Relaxed structures: LaCN2Cl

Films of LaCN2Cl with (010) faces were cut to different thicknesses. Each has the bulk's composition, and bare surfaces. The in-plane lattice was held at the bulk's, and all atoms relaxed.

The (010) surface of LaCN2Cl (P21/m), 4.0 Å film, relaxed in PBEsol (VASP):
10
Lattice="7.4644 0.0003 0 -0.9853 5.2158 0 0 0 14.9926" pbc="T T F"
N 4.304 2.356 5.573
C 3.645 3.298 5.961
N 2.999 4.282 6.396
Cl 0.679 1.479 6.701
La 5.335 0.952 7.111
La 1.144 4.264 7.881
Cl 5.8 3.737 8.292
N 3.48 0.935 8.597
C 2.834 1.918 9.032
N 2.176 2.86 9.42

The (010) surface of LaCN2Cl (P21/m), 6.0 Å film, relaxed in PBEsol (VASP):
15
Lattice="7.4644 0.0003 0 -0.9853 5.2158 0 0 0 16.9852" pbc="T T F"
Cl 1.145 1.539 5.434
La 1.059 4.233 6.531
N 4.797 2.345 6.664
C 4.073 3.318 6.655
N 3.337 4.335 6.677
N 2.53 0.612 8.493
La 5.027 0.836 8.493
C 1.937 1.703 8.493
N 1.346 2.77 8.493
Cl 6.364 4.478 8.493
N 4.797 2.345 10.321
C 4.073 3.318 10.33
N 3.337 4.335 10.308
La 1.059 4.233 10.454
Cl 1.145 1.539 11.551

The (010) surface of LaCN2Cl (P21/m), 8.0 Å film, relaxed in PBEsol (VASP):
20
Lattice="7.4644 0.0003 0 -0.9853 5.2158 0 0 0 18.9777" pbc="T T F"
Cl 0.555 1.457 6.078
N 4.463 2.181 6.483
C 4.028 3.31 6.542
N 3.548 4.466 6.613
La 1.218 4.326 6.76
La 5.343 0.912 8.266
Cl 6.415 3.936 8.419
N 2.703 0.633 8.596
C 2.281 1.804 8.629
N 1.876 2.952 8.68
N 4.603 2.264 10.298
C 4.198 3.412 10.348
N 3.776 4.583 10.382
Cl 0.064 1.28 10.558
La 1.136 4.304 10.711
La 5.261 0.89 12.217
N 2.931 0.75 12.364
C 2.451 1.906 12.435
N 2.016 3.035 12.495
Cl 5.924 3.759 12.9
